Relaxed structures: PtNi3

In PtNi3, every Pt atom was replaced by Al, Si or Ga. Each began in the structure of PtNi3, and the atoms and the lattice relaxed within its symmetry.

SiNi3 (Pm-3m), held on the lattice of PtNi3, spin-polarized, relaxed in PBEsol (VASP):
{"group": "Pm-3m", "cell": {"a": 3.599}, "sites": [["Ni", "3c", 0, 0.5, 0.5], ["Si", "1a", 0, 0, 0]]}

SiNi3 (Pm-3m), held on the lattice of PtNi3, spin-polarized, relaxed in r2SCAN (VASP):
{"group": "Pm-3m", "cell": {"a": 3.624}, "sites": [["Ni", "3c", 0, 0.5, 0.5], ["Si", "1a", 0, 0, 0]]}
